Relaxed structures: ZnCO3

A uniaxial stress strained ZnCO3 along [0001]. Positive strain is tensile. The atoms and the rest of the lattice relaxed, so that the only stress is the imposed one.

ZnCO3 (R-3c), relaxed in AM05 (SIESTA):
{"group": "R-3c", "cell": {"a": 4.675, "c": 14.877}, "sites": [["C", "6a", 0, 0, 0.25], ["O", "18e", 0, 0.2782, 0.75], ["Zn", "6b", 0, 0, 0]]}

ZnCO3 (R-3c), -1.2% uniaxial strain along [0001], relaxed in PBEsol (VASP):
{"group": "R-3c", "cell": {"a": 4.677, "c": 14.703}, "sites": [["C", "6a", 0, 0, 0.25], ["O", "18e", 0, 0.2765, 0.25], ["Zn", "6b", 0, 0, 0]]}

ZnCO3 (R-3c), -1.2% uniaxial strain along [0001], relaxed in AM05 (SIESTA):
{"group": "R-3c", "cell": {"a": 4.688, "c": 14.699}, "sites": [["C", "6a", 0, 0, 0.25], ["O", "18e", 0, 0.2774, 0.75], ["Zn", "6b", 0, 0, 0]]}

ZnCO3 (R-3c), -2.4% uniaxial strain along [0001], relaxed in PBEsol (VASP):
{"group": "R-3c", "cell": {"a": 4.69, "c": 14.524}, "sites": [["C", "6a", 0, 0, 0.25], ["O", "18e", 0, 0.2757, 0.75], ["Zn", "6b", 0, 0, 0]]}

ZnCO3 (R-3c), -2.4% uniaxial strain along [0001], relaxed in AM05 (SIESTA):
{"group": "R-3c", "cell": {"a": 4.701, "c": 14.521}, "sites": [["C", "6a", 0, 0, 0.25], ["O", "18e", 0, 0.2765, 0.25], ["Zn", "6b", 0, 0, 0]]}

ZnCO3 (R-3c), -3.6% uniaxial strain along [0001], relaxed in PBEsol (VASP):
{"group": "R-3c", "cell": {"a": 4.703, "c": 14.345}, "sites": [["C", "6a", 0, 0, 0.25], ["O", "18e", 0, 0.2749, 0.25], ["Zn", "6b", 0, 0, 0]]}

ZnCO3 (R-3c), -3.6% uniaxial strain along [0001], relaxed in AM05 (SIESTA):
{"group": "R-3c", "cell": {"a": 4.715, "c": 14.342}, "sites": [["C", "6a", 0, 0, 0.25], ["O", "18e", 0, 0.2757, 0.25], ["Zn", "6b", 0, 0, 0]]}

ZnCO3 (R-3c), -3.6% uniaxial strain along [0001], other dimensions held, relaxed in PBEsol (VASP):
{"group": "R-3c", "cell": {"a": 4.665, "c": 14.345}, "sites": [["C", "6a", 0, 0, 0.25], ["O", "18e", 0, 0.2766, 0.75], ["Zn", "6b", 0, 0, 0]]}

ZnCO3 (R-3c), -3.6% uniaxial strain along [0001], other dimensions held, relaxed in AM05 (SIESTA):
{"group": "R-3c", "cell": {"a": 4.675, "c": 14.342}, "sites": [["C", "6a", 0, 0, 0.25], ["O", "18e", 0, 0.2775, 0.25], ["Zn", "6b", 0, 0, 0]]}
